Relaxed structures: Mn3GaN

In Mn3GaN, every Mn atom was replaced by Fe, Co or Ni. Each began in the structure of Mn3GaN, and the atoms and the lattice relaxed within its symmetry.

Ni3GaN (Pm-3m), unstable to distortion according to a learned potential, relaxed in PBEsol (VASP):
{"group": "Pm-3m", "cell": {"a": 3.732}, "sites": [["Ga", "1a", 0, 0, 0], ["N", "1b", 0.5, 0.5, 0.5], ["Ni", "3c", 0, 0.5, 0.5]]}

Ni3GaN (Pm-3m), held on the lattice of Mn3GaN, spin-polarized, relaxed in PBEsol (VASP):
{"group": "Pm-3m", "cell": {"a": 3.726}, "sites": [["Ga", "1a", 0, 0, 0], ["N", "1b", 0.5, 0.5, 0.5], ["Ni", "3c", 0, 0.5, 0.5]]}
